BaCaZn2Si2 (P-3m1)

This crystal was derived from BaCaZn2Sn2 (P-3m1) by replacing Sn by Ge, then replacing Ge by Si.

We optimised the atoms and lattice with plane-wave r2SCAN in our DFT code, keeping the symmetry. For comparison we relaxed it with the hybrid HSE06 (our DFT code), PBEsol (our DFT code) and the machine-learned potential PET-OMAD-S.

Computing times, on virtual CPUs of a shared Intel Xeon server
Method | k-points | One run
r2SCAN (our DFT code) | 10×10×4 | 79 s on 1 CPU
PBEsol (our DFT code) | 10×10×4 | 42 s on 1 CPU
LAK (VASP) | 10×10×4 | not given
HSEsol (our DFT code) | 8×8×3 | 70 s on 2 CPUs
HSE06 (our DFT code) | 8×8×3 | 66 s on 2 CPUs
PET-OMAD-S | n/a | under 1 s on 1 CPU
One run is the wall time to compute the 6-atom cell from scratch, at fixed geometry with those k-points, plus any analysis of its bands, orbitals and charges, which differs between methods.

HSE06 tends to make a metal's bands too wide and its moments too large, so a GGA is often nearer to measurement. The density of states is a broadened average over interpolated bands, and can be 20% or more from the value at the Fermi level itself.

{"space_group": "P-3m1 (No. 164)", "abc_angstrom": [4.276, 4.276, 9.003], "angles": [90, 90, 120], "sites": [["Ca", "1b", 0, 0, 0.5], ["Zn", "2d", 0.3333, 0.6667, 0.2804], ["Si", "2d", 0.6667, 0.3333, 0.273], ["Ba", "1a", 0, 0, 0]]}

Property | r2SCAN | HSE06 | PBEsol | PET-OMAD-S
Formation energy (eV/atom) | −0.496 | −0.440 | −0.442 | −0.431
Volume per atom (Å³) | 23.76 | 24.02 | 22.90 | 22.92
Bulk modulus (GPa) | n/a | 51 | 53 | 50
Density of states at E_F (states/eV per atom) | 0.19 | 0.12 | 0.23 | n/a
Shear modulus (GPa) | n/a | 42 | 38 | 37
Debye temperature from elasticity (K) | n/a | 357 | 342 | 337
Highest phonon at Γ (cm⁻¹) | 293 | 294 | 296 | 297

It has no band gap in r2SCAN. It has none in HSEsol or HSE06 either. mBEEF in the program VASP has no result, as its relaxation didn't settle in 14 steps.

At 0 K, r2SCAN finds no imaginary vibration at the zone centre.